Relaxed structures: ScAlO3

In ScAlO3, every Al atom was replaced by Ga or In. Each began in the structure of ScAlO3, and the atoms and the lattice relaxed within its symmetry.

ScAlO3 (I4/mcm), unstable to distortion according to a learned potential, relaxed in PBE (VASP):
{"group": "I4/mcm", "cell": {"a": 5.17, "c": 7.2}, "sites": [["Al", "4c", 0, 0, 0], ["O", "4a", 0, 0, 0.25], ["O", "8h", 0.1729, 0.3271, 0], ["Sc", "4b", 0, 0.5, 0.25]]}

ScGaO3 (I4/mcm), unstable to distortion according to a learned potential, relaxed in PBE (VASP):
{"group": "I4/mcm", "cell": {"a": 5.383, "c": 7.359}, "sites": [["Ga", "4c", 0, 0, 0], ["O", "4a", 0, 0, 0.25], ["O", "8h", 0.1626, 0.3374, 0], ["Sc", "4b", 0, 0.5, 0.25]]}

ScInO3 (I4/mcm), unstable to distortion according to a learned potential, relaxed in PBE (VASP):
{"group": "I4/mcm", "cell": {"a": 5.791, "c": 7.803}, "sites": [["In", "4c", 0, 0, 0], ["O", "4a", 0, 0, 0.25], ["O", "8h", 0.1478, 0.3522, 0], ["Sc", "4b", 0, 0.5, 0.25]]}

ScGaO3 (I4/mcm), held on the lattice of ScAlO3, relaxed in PBE (VASP):
{"group": "I4/mcm", "cell": {"a": 5.17, "c": 7.2}, "sites": [["Ga", "4c", 0, 0, 0], ["O", "4a", 0, 0, 0.25], ["O", "8h", 0.1638, 0.3362, 0], ["Sc", "4b", 0, 0.5, 0.25]]}
